Relaxed structures: NbN

Hydrostatic pressure was applied to NbN. The atoms and the lattice relaxed at each pressure.

NbN (P63/mmc), relaxed in RPBE (VASP):
{"group": "P6_3/mmc", "cell": {"a": 3.014, "c": 5.639}, "sites": [["N", "2a", 0, 0, 0], ["Nb", "2c", "1/3", "2/3", 0.25]]}

NbN (P63/mmc), relaxed in revPBE (SIESTA):
{"group": "P6_3/mmc", "cell": {"a": 2.996, "c": 5.596}, "sites": [["N", "2a", 0, 0, 0], ["Nb", "2c", "1/3", "2/3", 0.25]]}

NbN (P63/mmc), at 4 GPa, relaxed in PBEsol (our DFT code):
{"group": "P6_3/mmc", "cell": {"a": 2.948, "c": 5.486}, "sites": [["N", "2a", 0, 0, 0], ["Nb", "2c", "1/3", "2/3", 0.25]]}

NbN (P63/mmc), at 4 GPa, relaxed in RPBE (VASP):
{"group": "P6_3/mmc", "cell": {"a": 3.001, "c": 5.615}, "sites": [["N", "2a", 0, 0, 0], ["Nb", "2c", "1/3", "2/3", 0.25]]}

NbN (P63/mmc), at 4 GPa, relaxed in r2SCAN (our DFT code):
{"group": "P6_3/mmc", "cell": {"a": 2.958, "c": 5.559}, "sites": [["N", "2a", 0, 0, 0], ["Nb", "2c", "1/3", "2/3", 0.25]]}

NbN (P63/mmc), at 4 GPa, relaxed in revPBE (SIESTA):
{"group": "P6_3/mmc", "cell": {"a": 2.984, "c": 5.571}, "sites": [["N", "2a", 0, 0, 0], ["Nb", "2c", "1/3", "2/3", 0.25]]}

NbN (P63/mmc), at 8 GPa, relaxed in PBEsol (our DFT code):
{"group": "P6_3/mmc", "cell": {"a": 2.937, "c": 5.466}, "sites": [["N", "2a", 0, 0, 0], ["Nb", "2c", "1/3", "2/3", 0.25]]}

NbN (P63/mmc), at 8 GPa, relaxed in RPBE (VASP):
{"group": "P6_3/mmc", "cell": {"a": 2.988, "c": 5.592}, "sites": [["N", "2a", 0, 0, 0], ["Nb", "2c", "1/3", "2/3", 0.25]]}

NbN (P63/mmc), at 8 GPa, relaxed in r2SCAN (our DFT code):
{"group": "P6_3/mmc", "cell": {"a": 2.947, "c": 5.538}, "sites": [["N", "2a", 0, 0, 0], ["Nb", "2c", "1/3", "2/3", 0.25]]}

NbN (P63/mmc), at 8 GPa, relaxed in revPBE (SIESTA):
{"group": "P6_3/mmc", "cell": {"a": 2.973, "c": 5.547}, "sites": [["N", "2a", 0, 0, 0], ["Nb", "2c", "1/3", "2/3", 0.25]]}

NbN (P63/mmc), at 12 GPa, relaxed in PBEsol (our DFT code):
{"group": "P6_3/mmc", "cell": {"a": 2.927, "c": 5.447}, "sites": [["N", "2a", 0, 0, 0], ["Nb", "2c", "1/3", "2/3", 0.25]]}

NbN (P63/mmc), at 12 GPa, relaxed in RPBE (VASP):
{"group": "P6_3/mmc", "cell": {"a": 2.977, "c": 5.57}, "sites": [["N", "2a", 0, 0, 0], ["Nb", "2c", "1/3", "2/3", 0.25]]}

NbN (P63/mmc), at 12 GPa, relaxed in r2SCAN (our DFT code):
{"group": "P6_3/mmc", "cell": {"a": 2.937, "c": 5.518}, "sites": [["N", "2a", 0, 0, 0], ["Nb", "2c", "1/3", "2/3", 0.25]]}

NbN (P63/mmc), at 12 GPa, relaxed in revPBE (SIESTA):
{"group": "P6_3/mmc", "cell": {"a": 2.961, "c": 5.526}, "sites": [["N", "2a", 0, 0, 0], ["Nb", "2c", "1/3", "2/3", 0.25]]}
